Relaxed structures: C

In pure C, one C atom in 50 was replaced by Li, S or Ge. All runs used one cell of 50 atoms, in which the atoms and the lattice relaxed.

Li substituting for C in C (R-3m), 1 in 50, spin-polarized, relaxed in r2SCAN+rVV10 (doubtful: the k-mesh, or the interpolation on it, may be too coarse):
{"group": "R3m", "cell": {"a": 12.309, "c": 10.204}, "sites": [["C", "3a", 0, 0, 0.824], ["C", "9b", 0.0661, 0.533, 0.5006], ["C", "9b", 0.0665, 0.1331, 0.503], ["C", "9b", 0.0669, 0.5335, 0.169], ["C", "9b", 0.0699, 0.1398, 0.1734], ["C", "9b", 0.1329, 0.0664, 0.5034], ["C", "9b", 0.1339, 0.0669, 0.8284], ["C", "9b", 0.1997, 0.3993, 0.8383], ["C", "9b", 0.2003, 0.4007, 0.1716], ["C", "18c", 0.0002, 0.4006, 0.169], ["C", "18c", 0.0009, 0.2011, 0.1735], ["C", "18c", 0.0672, 0.3346, 0.172], ["C", "18c", 0.1331, 0.4662, 0.499], ["Li", "3a", 0, 0, 0.0326]]}

Li substituting for C in C (R-3m), 1 in 50, spin-polarized, relaxed in rVV10 (doubtful: the k-mesh, or the interpolation on it, may be too coarse):
{"group": "R3m", "cell": {"a": 12.382, "c": 10.299}, "sites": [["C", "3a", 0, 0, 0.825], ["C", "9b", 0.066, 0.533, 0.5007], ["C", "9b", 0.0665, 0.1331, 0.5033], ["C", "9b", 0.0669, 0.5335, 0.1694], ["C", "9b", 0.0702, 0.1404, 0.1706], ["C", "9b", 0.1329, 0.0664, 0.5036], ["C", "9b", 0.1339, 0.0669, 0.829], ["C", "9b", 0.1996, 0.3992, 0.838], ["C", "9b", 0.2003, 0.4007, 0.1718], ["C", "18c", 0.0001, 0.4005, 0.1693], ["C", "18c", 0.0008, 0.201, 0.173], ["C", "18c", 0.0672, 0.3346, 0.1723], ["C", "18c", 0.1332, 0.4662, 0.4994], ["Li", "3a", 0, 0, 0.0328]]}

S substituting for C in C (R-3m), 1 in 50, relaxed in r2SCAN+rVV10 (doubtful: the k-mesh, or the interpolation on it, may be too coarse):
{"group": "R3m", "cell": {"a": 12.334, "c": 10.266}, "sites": [["C", "3a", 0, 0, 0.8331], ["C", "9b", 0.0667, 0.1334, 0.5042], ["C", "9b", 0.0668, 0.5334, 0.1657], ["C", "9b", 0.0669, 0.5334, 0.4982], ["C", "9b", 0.0727, 0.1454, 0.1693], ["C", "9b", 0.1329, 0.0664, 0.504], ["C", "9b", 0.1331, 0.0666, 0.8317], ["C", "9b", 0.1992, 0.3985, 0.8337], ["C", "9b", 0.2006, 0.4011, 0.164], ["C", "18c", 0.0004, 0.2032, 0.1641], ["C", "18c", 0.0672, 0.3358, 0.1611], ["C", "18c", 0.0677, 0.3336, 0.4965], ["C", "18c", 0.1338, 0.4667, 0.4973], ["S", "3a", 0, 0, 0.2406]]}

S substituting for C in C (R-3m), 1 in 50, relaxed in rVV10 (doubtful: the k-mesh, or the interpolation on it, may be too coarse):
{"group": "R3m", "cell": {"a": 12.409, "c": 10.366}, "sites": [["C", "3a", 0, 0, 0.833], ["C", "9b", 0.0667, 0.1333, 0.5044], ["C", "9b", 0.0668, 0.5334, 0.1659], ["C", "9b", 0.0669, 0.5334, 0.4981], ["C", "9b", 0.0727, 0.1455, 0.1694], ["C", "9b", 0.1328, 0.0664, 0.5041], ["C", "9b", 0.1331, 0.0666, 0.8317], ["C", "9b", 0.1992, 0.3985, 0.8333], ["C", "9b", 0.2006, 0.4011, 0.164], ["C", "18c", 0.0004, 0.2032, 0.1639], ["C", "18c", 0.0672, 0.3358, 0.1611], ["C", "18c", 0.0677, 0.3336, 0.4965], ["C", "18c", 0.1338, 0.4668, 0.4973], ["S", "3a", 0, 0, 0.2416]]}

Ge substituting for C in C (R-3m), 1 in 50, relaxed in r2SCAN+rVV10 (doubtful: the k-mesh, or the interpolation on it, may be too coarse):
{"group": "R3m", "cell": {"a": 12.382, "c": 10.209}, "sites": [["C", "3a", 0, 0, 0.8434], ["C", "9b", 0.0664, 0.1329, 0.5101], ["C", "9b", 0.0667, 0.5334, 0.5004], ["C", "9b", 0.0672, 0.5336, 0.1757], ["C", "9b", 0.0765, 0.153, 0.1411], ["C", "9b", 0.1323, 0.0661, 0.5103], ["C", "9b", 0.1351, 0.0675, 0.8354], ["C", "9b", 0.1992, 0.3984, 0.8268], ["C", "9b", 0.2011, 0.4021, 0.1755], ["C", "18c", 0.0003, 0.4019, 0.1738], ["C", "18c", 0.0017, 0.2066, 0.1598], ["C", "18c", 0.0676, 0.3374, 0.1738], ["C", "18c", 0.1336, 0.4661, 0.5027], ["Ge", "3a", 0, 0, 0.0701]]}

Ge substituting for C in C (R-3m), 1 in 50, relaxed in rVV10 (doubtful: the k-mesh, or the interpolation on it, may be too coarse):
{"group": "R3m", "cell": {"a": 12.461, "c": 10.341}, "sites": [["C", "3a", 0, 0, 0.8376], ["C", "9b", 0.0665, 0.1329, 0.5093], ["C", "9b", 0.0669, 0.5335, 0.5], ["C", "9b", 0.0672, 0.5336, 0.1749], ["C", "9b", 0.0767, 0.1533, 0.1444], ["C", "9b", 0.1323, 0.0661, 0.5096], ["C", "9b", 0.1346, 0.0673, 0.8327], ["C", "9b", 0.1992, 0.3984, 0.8283], ["C", "9b", 0.2012, 0.4023, 0.1754], ["C", "18c", 0.0002, 0.4019, 0.1733], ["C", "18c", 0.0016, 0.2067, 0.1617], ["C", "18c", 0.0676, 0.3376, 0.1743], ["C", "18c", 0.1336, 0.4662, 0.5015], ["Ge", "3a", 0, 0, 0.0741]]}
